Computed properties of Hf2Sn3S2Se8 (P3m1)

This crystal was built from Zr2Sn3S2Se8 (P3m1; itself made from SnSe2 by substitution) by replacing Zr by Hf.

Method
VASP relaxed the cell in r2SCAN+D3(BJ), with PBE PAW potentials (S, Se, Sn_d, Hf_pv), a 500 eV cutoff, Gaussian smearing of 0.02 eV. A copy was also relaxed with the hybrid HSE06+D3 (VASP) and rev-vdW-DF2 (VASP).

Computing times, on virtual CPUs of a shared Intel Xeon server
Method | k-points | One run
r2SCAN+D3(BJ) (VASP) | 7×7×1 | not given
r2SCAN+D3(BJ) (GPAW) | 7×7×1 | 3.5 min on 8 CPUs
rev-vdW-DF2 (VASP) | 7×7×1 | not given
r2SCAN-L (VASP) | 7×7×1 | not given
HSE06+D3 (VASP) | 4×4×1 | not given
LC-ωPBE (VASP) | 4×4×1 | not given
One run is the wall time to compute the 15-atom cell from scratch, at fixed geometry with those k-points, plus any analysis of its bands, orbitals and charges, which differs between methods. Semilocal runs correct the energies, forces and stresses of HSE06+D3 (VASP) for a coarse k-mesh, and a single run's time leaves them out.

The formation energy's elemental references include the S8 molecule. HSE06+D3 (VASP): In tests on layered crystals, this functional mostly had a layer's own lattice within 1%, but put the layers 2 to 3% too far apart. The HSE06+D3 k-mesh is coarse, which can put its gap about 0.05 eV off.

Structure
The crystal is trigonal (P3m1). Its primitive cell in fractional coordinates:
a, b, c = 3.764, 3.764, 30.816 Å; α, β, γ = 90°, 90°, 120°
S 0.3333 0.6667 0.0489
S 0.3333 0.6667 0.4476
Se 0.6667 0.3333 0.1482
Se 0.6667 0.3333 0.3495
Se 0.3333 0.6667 0.2485
Se 0.6667 0.3333 0.5457
Se 0.6667 0.3333 0.7502
Se 0.3333 0.6667 0.6492
Se 0.6667 0.3333 0.9545
Se 0.3333 0.6667 0.8537
Hf 0 0 0.0054
Hf 0 0 0.1983
Sn 0 0 0.401
Sn 0 0 0.5974
Sn 0 0 0.802

Properties
Method | Band gap (eV) | Formation energy (eV/atom) | Volume per atom (Å³) | Harmonic-mean electron mass (m_e)
r2SCAN+D3(BJ) | 0.85 | −0.928 | 25.21 | 0.544
HSE06+D3 | 1.23 | n/a | 25.64 | n/a
rev-vdW-DF2 | 0.43 | −0.787 | 25.17 | n/a

In r2SCAN+D3(BJ) the gap is indirect; the valence edge is mainly Se p. LC-ωPBE typically makes a semiconductor's gap 4.5 eV too wide. The hybrid LC-ωPBE in the program VASP disagrees on the band gap, giving 5.93 eV.